Relaxed structures: Ru4IrNiAl4

Films of Ru4IrNiAl4 with (110) faces were cut to different thicknesses. Each has the bulk's composition, and bare surfaces. The in-plane lattice was held at the bulk's, and all atoms relaxed.

Ru4IrNiAl4 (P4mm), relaxed in PBEsol:
{"group": "P4mm", "cell": {"a": 2.925, "c": 15.178}, "sites": [["Al", "1a", 0, 0, 0.0028], ["Al", "1a", 0, 0, 0.2012], ["Al", "1a", 0, 0, 0.4007], ["Al", "1a", 0, 0, 0.807], ["Ir", "1a", 0, 0, 0.5934], ["Ni", "1b", 0.5, 0.5, 0.488], ["Ru", "1b", 0.5, 0.5, 0.1013], ["Ru", "1b", 0.5, 0.5, 0.3017], ["Ru", "1b", 0.5, 0.5, 0.7012], ["Ru", "1b", 0.5, 0.5, 0.9024]]}

The (110) surface of Ru4IrNiAl4 (P4mm), 4.1 Å film, relaxed in r2SCAN:
20
Lattice="15.1943 0 0 0 4.1489 0 0 0 15.0681" pbc="T T F"
Ni 7.576 0 6.134
Ru 1.565 0 6.471
Ru 10.46 0 6.463
Ru 13.618 0 6.469
Al 3.063 2.074 6.524
Ru 4.699 0 6.603
Al 8.96 2.074 6.563
Al 12.039 2.074 6.601
Al 15.186 2.074 6.603
Ir 6.404 2.074 6.661
Ir 6.404 0 8.407
Al 3.063 0 8.545
Al 8.96 0 8.505
Al 12.039 0 8.467
Al 15.186 0 8.465
Ru 4.699 2.074 8.465
Ru 1.565 2.074 8.597
Ru 10.46 2.074 8.605
Ru 13.618 2.074 8.599
Ni 7.576 2.074 8.934

The (110) surface of Ru4IrNiAl4 (P4mm), 4.1 Å film, relaxed in PBEsol:
20
Lattice="15.1777 0 0 0 4.1363 0 0 0 15.0681" pbc="T T F"
Ni 7.586 0 6.146
Ru 1.56 0 6.503
Ru 10.461 0 6.496
Ru 13.607 0 6.482
Al 3.067 2.068 6.476
Al 8.943 2.068 6.53
Ru 4.668 0 6.607
Al 12.04 2.068 6.559
Al 15.164 2.068 6.56
Ir 6.381 2.068 6.673
Ir 6.381 0 8.395
Al 8.943 0 8.538
Al 12.04 0 8.509
Al 15.164 0 8.509
Ru 4.668 2.068 8.461
Al 3.067 0 8.593
Ru 1.56 2.068 8.565
Ru 10.461 2.068 8.572
Ru 13.607 2.068 8.586
Ni 7.586 2.068 8.922

The (110) surface of Ru4IrNiAl4 (P4mm), 6.2 Å film, relaxed in r2SCAN:
30
Lattice="15.1943 0 0 0 4.1489 0 0 0 17.1363" pbc="T T F"
Ru 13.647 0 6.447
Al 2.934 2.074 6.394
Al 9.116 2.074 6.424
Ru 1.466 0 6.458
Ru 10.614 0 6.458
Al 12.143 2.074 6.5
Al 15.144 2.074 6.497
Ru 4.493 0 6.634
Ni 7.747 0 6.633
Ir 6.217 2.074 6.759
Al 2.854 0 8.568
Ir 6.134 0 8.568
Al 9.236 0 8.568
Al 12.157 0 8.568
Al 15.131 0 8.568
Ru 1.482 2.074 8.568
Ru 4.459 2.074 8.568
Ni 7.92 2.074 8.568
Ru 10.633 2.074 8.568
Ru 13.662 2.074 8.568
Ir 6.217 2.074 10.377
Ru 4.493 0 10.502
Ni 7.747 0 10.503
Al 12.143 2.074 10.636
Al 15.144 2.074 10.64
Ru 1.466 0 10.678
Ru 10.614 0 10.678
Ru 13.647 0 10.689
Al 2.934 2.074 10.743
Al 9.116 2.074 10.712

The (110) surface of Ru4IrNiAl4 (P4mm), 6.2 Å film, relaxed in PBEsol:
30
Lattice="15.1777 0 0 0 4.1363 0 0 0 17.1363" pbc="T T F"
Al 2.952 2.068 6.36
Al 9.084 2.068 6.4
Ru 1.479 0 6.478
Ru 10.593 0 6.492
Ru 13.638 0 6.499
Al 12.123 2.068 6.477
Al 15.143 2.068 6.474
Ru 4.498 0 6.64
Ni 7.729 0 6.617
Ir 6.2 2.068 6.768
Al 2.868 0 8.568
Ir 6.14 0 8.568
Al 9.184 0 8.568
Al 12.128 0 8.568
Al 15.137 0 8.568
Ru 1.488 2.068 8.568
Ru 4.444 2.068 8.568
Ni 7.906 2.068 8.568
Ru 10.611 2.068 8.568
Ru 13.649 2.068 8.568
Ir 6.2 2.068 10.368
Ru 4.498 0 10.496
Ni 7.729 0 10.519
Ru 10.593 0 10.644
Ru 13.638 0 10.637
Ru 1.479 0 10.659
Al 9.084 2.068 10.737
Al 12.123 2.068 10.659
Al 15.143 2.068 10.663
Al 2.952 2.068 10.776

The (110) surface of Ru4IrNiAl4 (P4mm), 8.3 Å film, relaxed in r2SCAN:
40
Lattice="15.1943 0 0 0 4.1489 0 0 0 19.2044" pbc="T T F"
Ru 1.495 0 6.427
Ni 7.605 0 6.387
Ru 10.555 0 6.391
Ru 13.627 0 6.42
Al 2.981 2.074 6.433
Al 9.039 2.074 6.486
Al 12.112 2.074 6.497
Al 15.137 2.074 6.479
Ru 4.567 0 6.662
Ir 6.371 2.074 6.798
Al 9.172 0 8.424
Al 2.878 0 8.536
Al 12.128 0 8.506
Al 15.14 0 8.516
Ir 6.199 0 8.578
Ru 1.474 2.074 8.558
Ru 4.523 2.074 8.578
Ru 10.608 2.074 8.577
Ru 13.65 2.074 8.582
Ni 7.875 2.074 8.799
Ni 7.875 0 10.406
Ru 1.474 0 10.646
Ru 4.523 0 10.626
Ru 10.608 0 10.627
Ru 13.65 0 10.622
Ir 6.199 2.074 10.626
Al 2.878 2.074 10.668
Al 12.128 2.074 10.698
Al 15.14 2.074 10.688
Al 9.172 2.074 10.781
Ir 6.371 0 12.407
Ru 4.567 2.074 12.542
Al 9.039 0 12.719
Al 12.112 0 12.707
Al 15.137 0 12.726
Al 2.981 0 12.771
Ru 1.495 2.074 12.778
Ni 7.605 2.074 12.817
Ru 10.555 2.074 12.814
Ru 13.627 2.074 12.784

The (110) surface of Ru4IrNiAl4 (P4mm), 8.3 Å film, relaxed in PBEsol:
40
Lattice="15.1777 0 0 0 4.1363 0 0 0 19.2044" pbc="T T F"
Ni 7.604 0 6.437
Ru 10.558 0 6.43
Al 2.995 2.068 6.398
Ru 1.491 0 6.456
Ru 13.62 0 6.456
Al 9.016 2.068 6.468
Al 12.101 2.068 6.473
Al 15.129 2.068 6.452
Ru 4.566 0 6.677
Ir 6.329 2.068 6.815
Al 9.151 0 8.44
Al 2.882 0 8.546
Al 12.119 0 8.525
Al 15.13 0 8.535
Ir 6.179 0 8.607
Ru 1.472 2.068 8.552
Ru 4.496 2.068 8.58
Ru 10.604 2.068 8.578
Ru 13.641 2.068 8.577
Ni 7.872 2.068 8.781
Ni 7.872 0 10.423
Ru 4.496 0 10.624
Ru 10.604 0 10.627
Ru 13.641 0 10.628
Ir 6.179 2.068 10.597
Ru 1.472 0 10.652
Al 2.882 2.068 10.658
Al 12.119 2.068 10.679
Al 15.13 2.068 10.669
Al 9.151 2.068 10.765
Ir 6.329 0 12.39
Ru 4.566 2.068 12.527
Al 9.016 0 12.736
Al 12.101 0 12.732
Ru 1.491 2.068 12.748
Ru 13.62 2.068 12.748
Al 2.995 0 12.806
Al 15.129 0 12.752
Ni 7.604 2.068 12.767
Ru 10.558 2.068 12.775
